Computed properties of IrRhCu6 (P-6m2)

The starting structure is that of RhCu3 (P6_3/mmc), with 1/2 of the Rh replaced by Ir in one ordered arrangement.

Structure relaxed by PBEsol in the program VASP. Relaxed separately: the machine-learned potential PET-OMat-S.

Computing times, on virtual CPUs of a shared server
Method | k-points | One run
PBEsol (VASP) | 8×8×9 | 2.9 min on 1 CPU
PET-OMat-S | n/a | under 1 s on 1 CPU
One run is the wall time to compute the 8-atom cell from scratch, at fixed geometry with those k-points, plus any analysis of its bands, orbitals and charges, which differs between methods.

The density of states is a broadened average over interpolated bands, and can be 20% or more from the value at the Fermi level itself. The k-mesh alone can make changes of about 3% in the density of states, so its trend here is hardly resolved.

data_IrRhCu6
_symmetry_space_group_name_H-M 'P-6m2'
_symmetry_Int_Tables_number 187
_cell_length_a 5.166
_cell_length_b 5.166
_cell_length_c 4.181
_cell_angle_alpha 90
_cell_angle_beta 90
_cell_angle_gamma 120
loop_
_atom_site_label
_atom_site_fract_x
_atom_site_fract_y
_atom_site_fract_z
Cu1 0.3306 0.1653 0.5
Cu2 0.1644 0.3288 0
Rh1 0.3333 0.6667 0.5
Ir1 0.6667 0.3333 0

Volume per atom (Å³): PBEsol gives 12.08, PET-OMat-S gives 12.57
Bulk modulus (GPa): PET-OMat-S gives 170
Density of states at E_F (states/eV per atom): PBEsol gives 0.89

It has no band gap in PBEsol, and the states at the Fermi level are mainly Cu d, Rh d and Ir d.

At 0 K, PET-OMat-S finds no imaginary vibration in a supercell of 64 atoms.